PTaC2 (P63mc)

PTaC2 was built from SbVC2 (P63mc; itself made from SiC by substitution) by replacing V by Ta, then replacing Sb by P.

Structure relaxed by PBE+D3(BJ) in the program VASP. Also run on that structure: LAK (VASP).

Computing times, on virtual CPUs of a shared server
Method | k-points | One run
PBE+D3(BJ) (VASP) | 14×14×3 | 72 s on 1 CPU
LAK (VASP) | 14×14×3 | 6.6 min on 1 CPU
One run is the wall time to compute the 8-atom cell from scratch, at fixed geometry with those k-points, plus any analysis of its bands, orbitals and charges, which differs between methods.

An atom moved by 0.9 Å as the cell relaxed, so its bonds may not be those that it was built with. The cell's proportions changed by 26% as it relaxed. The density of states is a broadened average over interpolated bands, and can be 20% or more from the value at the Fermi level itself. The formation energy's elemental references include diamond-cubic C and orthorhombic P.

The crystal is hexagonal (P63mc). Its primitive cell in fractional coordinates:
a, b, c = 3.037, 3.037, 11.569 Å; α, β, γ = 90°, 90°, 120°
C 0.6667 0.3333 0.7361
C 0.3333 0.6667 0.2361
C 0 0 0.5299
C 0 0 0.0299
Ta 0.6667 0.3333 0.9302
Ta 0.3333 0.6667 0.4302
P 0 0 0.6798
P 0 0 0.1798

Property | PBE+D3(BJ) | LAK
Formation energy (eV/atom) | 0.335 | n/a
Volume per atom (Å³) | 11.55 | n/a
Density of states at E_F (states/eV per atom) | 0.70 | 0.58

It has no band gap in PBE+D3(BJ), and the states at the Fermi level are mainly Ta d.

In PBE+D3(BJ) it is unstable against its elements.